Relaxed structures: C7H4NiO2S7

Hydrostatic pressure was applied to C7H4NiO2S7. The atoms and the lattice relaxed at each pressure.

C7H4NiO2S7 (C2/c), relaxed in r2SCAN+D3(BJ) (our DFT code):
{"group": "C2/c", "cell": {"a": 11.82, "b": 15.83, "c": 8.24, "beta": 125.74}, "sites": [["C", "4e", 0, 0.2502, 0.75], ["C", "8f", 0.0353, 0.4247, 0.1985], ["C", "8f", 0.0611, 0.2788, 0.2539], ["C", "8f", 0.0655, 0.0921, 0.7698], ["H", "8f", 0.0401, 0.4247, 0.4639], ["H", "8f", 0.1066, 0.4778, 0.2467], ["Ni", "4e", 0, 0.0929, 0.25], ["O", "8f", 0.1211, 0.3502, 0.2537], ["S", "4e", 0, 0.3545, 0.75], ["S", "8f", 0.1361, 0.1859, 0.2661], ["S", "8f", 0.1375, 0.1904, 0.7929], ["S", "8f", 0.1468, 0.0006, 0.2918]]}

C7H4NiO2S7 (C2/c), relaxed in rVV10 (our DFT code):
{"group": "C2/c", "cell": {"a": 11.751, "b": 15.948, "c": 8.228, "beta": 125.81}, "sites": [["C", "4e", 0, 0.2515, 0.75], ["C", "8f", 0.0364, 0.4255, 0.1991], ["C", "8f", 0.0617, 0.2786, 0.2539], ["C", "8f", 0.0664, 0.0932, 0.7706], ["H", "8f", 0.0389, 0.4259, 0.4651], ["H", "8f", 0.1097, 0.4782, 0.25], ["Ni", "4e", 0, 0.0922, 0.25], ["O", "8f", 0.1234, 0.3503, 0.2548], ["S", "4e", 0, 0.3559, 0.75], ["S", "8f", 0.1384, 0.1859, 0.2654], ["S", "8f", 0.1402, 0.1917, 0.795], ["S", "8f", 0.1501, 0.0008, 0.7939]]}

C7H4NiO2S7 (C2/c), relaxed in optB88-vdW+U (VASP):
{"group": "C2/c", "cell": {"a": 11.773, "b": 15.902, "c": 8.2, "beta": 126.0}, "sites": [["C", "4e", 0, 0.2506, 0.75], ["C", "8f", 0.0351, 0.4237, 0.1975], ["C", "8f", 0.0615, 0.2761, 0.2531], ["C", "8f", 0.0661, 0.0924, 0.7697], ["H", "8f", 0.0417, 0.4241, 0.4674], ["H", "8f", 0.1086, 0.4764, 0.2475], ["Ni", "4e", 0, 0.0916, 0.25], ["O", "8f", 0.1214, 0.3483, 0.2521], ["S", "4e", 0, 0.3548, 0.75], ["S", "8f", 0.1385, 0.1843, 0.2654], ["S", "8f", 0.1388, 0.1909, 0.793], ["S", "8f", 0.1491, 0.0005, 0.7913]]}

C7H4NiO2S7 (C2/c), relaxed in vdW-DF-cx (SIESTA):
{"group": "C2/c", "cell": {"a": 11.66, "b": 15.978, "c": 8.006, "beta": 126.9}, "sites": [["C", "4e", 0, 0.251, 0.75], ["C", "8f", 0.0351, 0.422, 0.1951], ["C", "8f", 0.0624, 0.2765, 0.2525], ["C", "8f", 0.068, 0.0932, 0.7707], ["H", "8f", 0.0474, 0.4214, 0.4801], ["H", "8f", 0.1098, 0.4768, 0.2466], ["Ni", "4e", 0, 0.0913, 0.25], ["O", "8f", 0.1251, 0.3483, 0.2533], ["S", "4e", 0, 0.3559, 0.75], ["S", "8f", 0.1373, 0.183, 0.2596], ["S", "8f", 0.1431, 0.1918, 0.7961], ["S", "8f", 0.1499, 0.0002, 0.2905]]}

C7H4NiO2S7 (C2/c), at 1 GPa, relaxed in r2SCAN+D3(BJ) (our DFT code):
{"group": "C2/c", "cell": {"a": 11.546, "b": 15.716, "c": 8.023, "beta": 126.14}, "sites": [["C", "4e", 0, 0.251, 0.75], ["C", "8f", 0.0353, 0.4272, 0.1964], ["C", "8f", 0.0622, 0.2802, 0.253], ["C", "8f", 0.0673, 0.0923, 0.7709], ["H", "8f", 0.0433, 0.427, 0.4711], ["H", "8f", 0.1086, 0.4806, 0.2457], ["Ni", "4e", 0, 0.0934, 0.25], ["O", "8f", 0.1233, 0.3521, 0.2526], ["S", "4e", 0, 0.3561, 0.75], ["S", "8f", 0.1383, 0.1867, 0.2644], ["S", "8f", 0.1413, 0.1911, 0.7956], ["S", "8f", 0.1507, 0.0009, 0.2939]]}

C7H4NiO2S7 (C2/c), at 1 GPa, relaxed in rVV10 (our DFT code):
{"group": "C2/c", "cell": {"a": 11.527, "b": 15.853, "c": 8.047, "beta": 126.3}, "sites": [["C", "4e", 0, 0.2524, 0.75], ["C", "8f", 0.0359, 0.427, 0.1966], ["C", "8f", 0.0624, 0.2793, 0.2528], ["C", "8f", 0.0678, 0.0937, 0.7712], ["H", "8f", 0.043, 0.4273, 0.4721], ["H", "8f", 0.1109, 0.4799, 0.2479], ["Ni", "4e", 0, 0.0922, 0.25], ["O", "8f", 0.1247, 0.3514, 0.2527], ["S", "4e", 0, 0.3575, 0.75], ["S", "8f", 0.14, 0.186, 0.2633], ["S", "8f", 0.1431, 0.1925, 0.7965], ["S", "8f", 0.1532, 0.0009, 0.7951]]}

C7H4NiO2S7 (C2/c), at 1 GPa, relaxed in vdW-DF-cx (SIESTA):
{"group": "C2/c", "cell": {"a": 11.441, "b": 15.861, "c": 7.834, "beta": 127.07}, "sites": [["C", "4e", 0, 0.2517, 0.75], ["C", "8f", 0.0354, 0.425, 0.1936], ["C", "8f", 0.0635, 0.2785, 0.2522], ["C", "8f", 0.0695, 0.0932, 0.7715], ["H", "8f", 0.0494, 0.4242, 0.4857], ["H", "8f", 0.1115, 0.4802, 0.246], ["Ni", "4e", 0, 0.0923, 0.25], ["O", "8f", 0.1272, 0.3509, 0.2533], ["S", "4e", 0, 0.3573, 0.75], ["S", "8f", 0.1395, 0.1844, 0.2591], ["S", "8f", 0.1462, 0.1923, 0.7982], ["S", "8f", 0.153, 0.0008, 0.2921]]}

C7H4NiO2S7 (C2/c), at 2 GPa, relaxed in r2SCAN+D3(BJ) (our DFT code):
{"group": "C2/c", "cell": {"a": 11.366, "b": 15.638, "c": 7.875, "beta": 126.4}, "sites": [["C", "4e", 0, 0.2516, 0.75], ["C", "8f", 0.0354, 0.4286, 0.195], ["C", "8f", 0.0629, 0.281, 0.2526], ["C", "8f", 0.0684, 0.0925, 0.7715], ["H", "8f", 0.0452, 0.4283, 0.476], ["H", "8f", 0.1101, 0.4822, 0.2454], ["Ni", "4e", 0, 0.0936, 0.25], ["O", "8f", 0.1249, 0.3532, 0.2522], ["S", "4e", 0, 0.3572, 0.75], ["S", "8f", 0.1397, 0.187, 0.2632], ["S", "8f", 0.1437, 0.1916, 0.7972], ["S", "8f", 0.1533, 0.0009, 0.2948]]}

C7H4NiO2S7 (C2/c), at 2 GPa, relaxed in rVV10 (our DFT code):
{"group": "C2/c", "cell": {"a": 11.373, "b": 15.778, "c": 7.909, "beta": 126.54}, "sites": [["C", "4e", 0, 0.2531, 0.75], ["C", "8f", 0.0357, 0.4282, 0.1951], ["C", "8f", 0.063, 0.2799, 0.2523], ["C", "8f", 0.0687, 0.094, 0.7716], ["H", "8f", 0.0452, 0.4284, 0.4769], ["H", "8f", 0.1119, 0.4814, 0.2469], ["Ni", "4e", 0, 0.0923, 0.25], ["O", "8f", 0.1259, 0.3524, 0.2519], ["S", "4e", 0, 0.3586, 0.75], ["S", "8f", 0.1412, 0.1862, 0.2622], ["S", "8f", 0.1451, 0.1931, 0.7976], ["S", "8f", 0.1554, 0.0009, 0.7958]]}

C7H4NiO2S7 (C2/c), at 2 GPa, relaxed in HSE06+D3(BJ) (our DFT code):
{"group": "C2/c", "cell": {"a": 11.318, "b": 15.584, "c": 7.814, "beta": 126.19}, "sites": [["C", "4e", 0, 0.2514, 0.75], ["C", "8f", 0.037, 0.4276, 0.1968], ["C", "8f", 0.0638, 0.2798, 0.2531], ["C", "8f", 0.0682, 0.0924, 0.7713], ["H", "8f", 0.0419, 0.4284, 0.4753], ["H", "8f", 0.1126, 0.4811, 0.2504], ["Ni", "4e", 0, 0.0932, 0.25], ["O", "8f", 0.1246, 0.3521, 0.2533], ["S", "4e", 0, 0.3572, 0.75], ["S", "8f", 0.141, 0.1866, 0.2644], ["S", "8f", 0.1435, 0.1917, 0.7976], ["S", "8f", 0.1536, 0.0008, 0.2935]]}

C7H4NiO2S7 (C2/c), at 2 GPa, relaxed in vdW-DF-cx (SIESTA):
{"group": "C2/c", "cell": {"a": 11.286, "b": 15.778, "c": 7.712, "beta": 127.25}, "sites": [["C", "4e", 0, 0.2522, 0.75], ["C", "8f", 0.0355, 0.4267, 0.1925], ["C", "8f", 0.0642, 0.2796, 0.2519], ["C", "8f", 0.0704, 0.0933, 0.7718], ["H", "8f", 0.051, 0.4256, 0.4899], ["H", "8f", 0.1127, 0.4822, 0.2455], ["Ni", "4e", 0, 0.0927, 0.25], ["O", "8f", 0.1288, 0.3524, 0.2534], ["S", "4e", 0, 0.3584, 0.75], ["S", "8f", 0.141, 0.185, 0.2585], ["S", "8f", 0.1482, 0.1928, 0.7991], ["S", "8f", 0.1552, 0.001, 0.2925]]}

C7H4NiO2S7 (C2/c), at 4 GPa, relaxed in r2SCAN+D3(BJ) (our DFT code):
{"group": "C2/c", "cell": {"a": 11.12, "b": 15.522, "c": 7.666, "beta": 126.76}, "sites": [["C", "4e", 0, 0.2528, 0.75], ["C", "8f", 0.0355, 0.4301, 0.1931], ["C", "8f", 0.0639, 0.2816, 0.252], ["C", "8f", 0.07, 0.0931, 0.772], ["H", "8f", 0.048, 0.4296, 0.483], ["H", "8f", 0.1119, 0.484, 0.2447], ["Ni", "4e", 0, 0.0935, 0.25], ["O", "8f", 0.1272, 0.3544, 0.252], ["S", "4e", 0, 0.359, 0.75], ["S", "8f", 0.1418, 0.187, 0.2615], ["S", "8f", 0.1469, 0.1926, 0.7989], ["S", "8f", 0.1566, 0.0008, 0.2956]]}

C7H4NiO2S7 (C2/c), at 4 GPa, relaxed in rVV10 (our DFT code):
{"group": "C2/c", "cell": {"a": 11.151, "b": 15.665, "c": 7.71, "beta": 126.85}, "sites": [["C", "4e", 0, 0.2537, 0.75], ["C", "8f", 0.0358, 0.43, 0.1933], ["C", "8f", 0.0639, 0.2808, 0.2518], ["C", "8f", 0.0701, 0.0942, 0.7722], ["H", "8f", 0.0477, 0.4299, 0.4835], ["H", "8f", 0.1135, 0.4835, 0.2464], ["Ni", "4e", 0, 0.0926, 0.25], ["O", "8f", 0.128, 0.3539, 0.2519], ["S", "4e", 0, 0.3599, 0.75], ["S", "8f", 0.1431, 0.1865, 0.2609], ["S", "8f", 0.1479, 0.1936, 0.7989], ["S", "8f", 0.1585, 0.0007, 0.7968]]}

C7H4NiO2S7 (C2/c), at 4 GPa, relaxed in optB88-vdW+U (VASP):
{"group": "C2/c", "cell": {"a": 11.146, "b": 15.597, "c": 7.676, "beta": 127.16}, "sites": [["C", "4e", 0, 0.2535, 0.75], ["C", "8f", 0.0349, 0.4284, 0.1921], ["C", "8f", 0.064, 0.2783, 0.2513], ["C", "8f", 0.07, 0.0938, 0.7714], ["H", "8f", 0.0502, 0.4283, 0.486], ["H", "8f", 0.1131, 0.482, 0.245], ["Ni", "4e", 0, 0.0917, 0.25], ["O", "8f", 0.1265, 0.352, 0.2499], ["S", "4e", 0, 0.3596, 0.75], ["S", "8f", 0.1433, 0.1847, 0.2607], ["S", "8f", 0.1472, 0.1934, 0.7976], ["S", "8f", 0.1576, 0.0007, 0.7937]]}

C7H4NiO2S7 (C2/c), at 4 GPa, relaxed in HSE06+D3(BJ) (our DFT code):
{"group": "C2/c", "cell": {"a": 11.074, "b": 15.461, "c": 7.615, "beta": 126.73}, "sites": [["C", "4e", 0, 0.2527, 0.75], ["C", "8f", 0.0368, 0.429, 0.1946], ["C", "8f", 0.0647, 0.2803, 0.2522], ["C", "8f", 0.0698, 0.0931, 0.7718], ["H", "8f", 0.0455, 0.4298, 0.4829], ["H", "8f", 0.1144, 0.4829, 0.2496], ["Ni", "4e", 0, 0.093, 0.25], ["O", "8f", 0.1267, 0.3532, 0.2524], ["S", "4e", 0, 0.3592, 0.75], ["S", "8f", 0.1427, 0.1864, 0.262], ["S", "8f", 0.1468, 0.1928, 0.7993], ["S", "8f", 0.157, 0.0005, 0.2938]]}

C7H4NiO2S7 (C2/c), at 4 GPa, relaxed in vdW-DF-cx (SIESTA):
{"group": "C2/c", "cell": {"a": 11.065, "b": 15.659, "c": 7.534, "beta": 127.54}, "sites": [["C", "4e", 0, 0.2531, 0.75], ["C", "8f", 0.0357, 0.4286, 0.1908], ["C", "8f", 0.0652, 0.2806, 0.2515], ["C", "8f", 0.0717, 0.0937, 0.772], ["H", "8f", 0.0535, 0.4272, 0.4963], ["H", "8f", 0.1144, 0.4845, 0.2451], ["Ni", "4e", 0, 0.0929, 0.25], ["O", "8f", 0.1311, 0.354, 0.2535], ["S", "4e", 0, 0.36, 0.75], ["S", "8f", 0.1429, 0.1854, 0.2572], ["S", "8f", 0.151, 0.1936, 0.8002], ["S", "8f", 0.1581, 0.0009, 0.2925]]}
